Relaxed structures: PrAlSn

Biaxial strain was applied to PrAlSn in the (001) plane. Positive strain is tensile. The atoms and the rest of the lattice relaxed, so that the only stress is the imposed one.

PrAlSn (I41md), -3% biaxial strain in the (001) plane, spin-polarized, relaxed in PBE (VASP):
{"group": "I4_1md", "cell": {"a": 4.326, "c": 16.359}, "sites": [["Al", "4a", 0, 0, 0.3356], ["Pr", "4a", 0, 0, 0.9158], ["Sn", "4a", 0, 0, 0.4971]]}

PrAlSn (I41md), -1.5% biaxial strain in the (001) plane, spin-polarized, relaxed in PBE (VASP):
{"group": "I4_1md", "cell": {"a": 4.393, "c": 16.167}, "sites": [["Al", "4a", 0, 0, 0.3349], ["Pr", "4a", 0, 0, 0.916], ["Sn", "4a", 0, 0, 0.4976]]}

PrAlSn (I41md), +1.5% biaxial strain in the (001) plane, spin-polarized, relaxed in PBE (VASP):
{"group": "I4_1md", "cell": {"a": 4.527, "c": 15.832}, "sites": [["Al", "4a", 0, 0, 0.3336], ["Pr", "4a", 0, 0, 0.9162], ["Sn", "4a", 0, 0, 0.4988]]}

PrAlSn (I41md), +3% biaxial strain in the (001) plane, spin-polarized, relaxed in PBE (VASP):
{"group": "I4_1md", "cell": {"a": 4.594, "c": 15.686}, "sites": [["Al", "4a", 0, 0, 0.3329], ["Pr", "4a", 0, 0, 0.9162], ["Sn", "4a", 0, 0, 0.4995]]}

PrAlSn (I41md), +3% biaxial strain in the (001) plane, other dimensions held, spin-polarized, relaxed in PBE (VASP):
{"group": "I4_1md", "cell": {"a": 4.594, "c": 15.992}, "sites": [["Al", "4a", 0, 0, 0.3335], ["Pr", "4a", 0, 0, 0.9161], ["Sn", "4a", 0, 0, 0.4988]]}
